Orthorhombic Ta4Mo2SiCN4 from first principles

Ta4Mo2SiCN4 was modelled from Ta2NbCN2 (Amm2; itself made from TaN by substitution) by replacing Nb by Mo, then replacing 50% of the C by Si in an ordered pattern.

Method
Structure relaxed by PBE in the program VASP. Relaxed separately: the machine-learned potential PET-OMat-S.

Computing times, on virtual CPUs of a shared server
Method | k-points | One run
PBE (VASP) | 7×7×7 | 2.6 min on 4 CPUs
revTPSS (VASP) | 7×7×7 | 4.2 min on 6 CPUs
PET-OMat-S | n/a | under 1 s on 1 CPU
One run is the wall time to compute the 12-atom cell from scratch, at fixed geometry with those k-points, plus any analysis of its bands, orbitals and charges, which differs between methods.

A machine-learned potential finds that this structure, once disturbed, distorts and gains at least 24 meV per atom. The density of states is a broadened average over interpolated bands, and can be 20% or more from the value at the Fermi level itself. The formation energy's elemental references include diamond-cubic C.

Structure
data_Ta4Mo2SiCN4
_symmetry_space_group_name_H-M 'Imm2'
_symmetry_Int_Tables_number 44
_cell_length_a 5.89
_cell_length_b 9.367
_cell_length_c 5.433
_cell_angle_alpha 90
_cell_angle_beta 90
_cell_angle_gamma 90
loop_
_atom_site_label
_atom_site_fract_x
_atom_site_fract_y
_atom_site_fract_z
Si1 0 0 0.6586
C1 0 0.5 0.1088
N1 0 0.1998 0.2001
N2 0 0.3111 0.673
Mo1 0 0 0.0791
Mo2 0 0.5 0.4868
Ta1 0.2594 0.1789 0.4801

Properties
Property | Method and value
Formation energy (eV/atom) | PBE gives −0.487, PET-OMat-S gives −0.493
Volume per atom (Å³) | PBE gives 12.49, PET-OMat-S gives 12.43
Density of states within 0.4 eV of E_F (states/eV per atom) | PBE gives 0.35

It has no band gap in PBE, and the states at the Fermi level are mainly Mo d and Ta d.

Stability
At 0 K, PET-OMat-S finds it unstable, with imaginary vibration at the zone centre (down to 38i cm⁻¹).